Magnetic moments of Li2GeMn3O8 (Cmc21)

The starting structure is that of Li2SnMn3O8 (Cmc21), with Sn replaced by Ge.

VASP relaxed the atoms and the lattice in PBE+U, with PBE PAW potentials (Li_sv, O, Mn_pv, Ge_d), a 520 eV cutoff, Gaussian smearing of 0.05 eV, U = 3.9 eV on Mn d and 5×5×3 k-points along the computed cell's own vectors. r2SCAN was run once at that geometry, with no U, from the same starting spins. The spins are collinear and spin–orbit coupling is left out, so no moment has an orbital part. An atom's moment is the part within a sphere round it, so the atoms' moments needn't add up to the cell's. In a test, such moments on V to Ni lay typically 0.2 to 0.4 μB from measured ordered moments. In a test, a search of spin orders like the one below ended with antiparallel spins for three in four known antiferromagnets, and with parallel ones for seven in eight ferromagnets.

Computing times, on virtual CPUs of a shared server
Method | k-points | Work | Runs | Total CPU time
PBE+U (VASP) | 5×5×3 | 1 cell of 28 atoms, relaxed | 6 | 4.1 h
r2SCAN (VASP) | 5×5×3 | 1 cell of 28 atoms, fixed geometry | 1 | 2.2 h
A total includes any relaxation, mostly from another method's geometry, and further runs for band edges, spin states, other properties or references, whose cells and meshes can differ.

The PBE+U formation energy is against the pure elements, each relaxed by the same method but with no U on Mn. It includes the fitted corrections of Wang et al. (2021) that the Materials Project uses: −0.687 eV for each O and −1.668 eV for each Mn. In a test on known compounds, such values lay typically 0.05 eV per atom from measured enthalpies, and over 0.18 in one case of ten. It doesn't show whether the crystal is stable against other compounds.

Property | Method and value
Net spin moment of the 28-atom cell | PBE+U gives 0.00 μB, r2SCAN gives 0.00 μB
Formation energy | PBE+U gives −2.091 eV/atom
Volume | PBE+U gives 10.11 Å³ per atom

In PBE+U the state given has antiparallel spins that cancel, and a gap at the computed k-points. Its spins started with sizes of 5 μB on Mn. The crystal was first relaxed from a start with parallel spins, and two other patterns of signs were then tried at that geometry. The lower lay 3 meV per atom of Mn below the first state, so it was relaxed in its turn and is the one given. The first had parallel spins, with a net moment of 22.00 μB for this cell. So small a difference leaves the true order open. The relaxation kept the symmetry of the atoms and their starting spins. Any distortions of under 0.02 Å were then averaged out.

The crystal is orthorhombic (Cmc21). Its 28-atom cell in POSCAR format:
Li2GeMn3O8
1.0
2.8638 -5.2532 0
2.8638 5.2532 0
0 0 9.4107
Li O Mn Ge
4 16 6 2
Direct
0.1531 0.8469 0.8976
0.4854 0.5146 0.9911
0.5146 0.4854 0.4911
0.8469 0.1531 0.3976
0.3544 0.143 0.5907
0.0307 0.9693 0.3485
0.1664 0.8336 0.1106
0.4903 0.5097 0.3017
0.5097 0.4903 0.8017
0.857 0.6456 0.5907
0.4718 0.9618 0.3481
0.0382 0.5282 0.3481
0.6521 0.3479 0.0942
0.3479 0.6521 0.5942
0.9618 0.4718 0.8481
0.5282 0.0382 0.8481
0.8336 0.1664 0.6106
0.143 0.3544 0.0907
0.9693 0.0307 0.8485
0.6456 0.857 0.0907
0.3287 0.1639 0.214
0.8361 0.6713 0.214
0.3244 0.6756 0.2137
0.6756 0.3244 0.7137
0.1639 0.3287 0.714
0.6713 0.8361 0.714
0.1853 0.8147 0.489
0.8147 0.1853 0.989

Spin moments in μB, in the same order of atoms:
PBE+U: 0.00 0.00 0.00 0.00 −0.02 0.00 −0.03 −0.02 0.02 0.04 −0.01 −0.10 0.00 0.00 0.01 0.10 0.03 0.02 0.00 −0.04 3.83 −3.81 3.13 −3.13 −3.83 3.81 0.00 0.00
r2SCAN: 0.00 0.00 0.00 0.00 −0.06 0.00 −0.01 0.00 0.00 0.02 0.04 −0.07 0.00 0.00 −0.04 0.07 0.01 0.06 0.00 −0.02 3.69 −3.67 2.90 −2.90 −3.69 3.67 0.00 0.00